Crystal record: Cs3P2BrCl8 (C2/m)

Cs3P2BrCl8 was modelled from Cs3Sb2Cl9 (P321) by replacing Sb by P, then replacing 11.1% of the Cl by Br in an ordered pattern.

Method
We optimised the atoms and lattice with plane-wave r2SCAN in VASP, keeping the symmetry. We then ran the hybrid HSE06@PBE (GPAW) on the result. For comparison we relaxed it with PBEsol (VASP) and the machine-learned potential SevenNet-0.

Computing times, on virtual CPUs of a shared Intel Xeon server
Method | k-points | One run
r2SCAN (VASP) | 4×4×3 | not given
r2SCAN (GPAW) | 4×4×3 | 14 min on 8 CPUs
PBEsol (VASP) | 4×4×3 | not given
rSCAN (Quantum ESPRESSO) | 4×4×3 | not given
HSE06@PBE (GPAW) | 3×3×2 | 4 min on 4 CPUs
SevenNet-0 | n/a | under 1 s on 1 CPU
One run is the wall time to compute the 14-atom cell from scratch, at fixed geometry with those k-points, plus any analysis of its bands, orbitals and charges, which differs between methods.

The formation energy's elemental references include the Br2 molecule and orthorhombic P.

Structure
{"space_group": "C2/m (No. 12)", "abc_angstrom": [12.995, 7.448, 8.95], "angles": [90, 90.58, 90], "sites": [["Br", "2b", 0, 0.5, 0], ["Cl", "8j", 0.4019, 0.2158, 0.3275], ["Cl", "4e", 0.25, 0.25, 0], ["Cl", "4i", 0.186, 0, 0.3233], ["P", "4i", 0.3305, 0, 0.1925], ["Cs", "4i", 0.6706, 0, 0.314], ["Cs", "2a", 0, 0, 0]]}

P has 1 Br at 2.81 and 5 Cl at 2.21 to 2.74 Å.

Properties
Method | Band gap (eV) | Formation energy (eV/atom) | Volume per atom (Å³) | Harmonic-mean hole mass (m_e)
r2SCAN | 2.26 | −1.400 | 30.93 | 0.96
HSE06@PBE | 2.86 | n/a | n/a | n/a
PBEsol | 1.89 | −1.300 | 29.46 | 0.91
SevenNet-0 | n/a | −1.257 | 36.75 | n/a

In r2SCAN the gap is indirect; the valence edge is mainly Cl p and P s; the conduction edge is mainly P p and Cl p.

Stability
At 0 K, SevenNet-0 finds it unstable, with imaginary vibration at the zone centre (down to 37i cm⁻¹).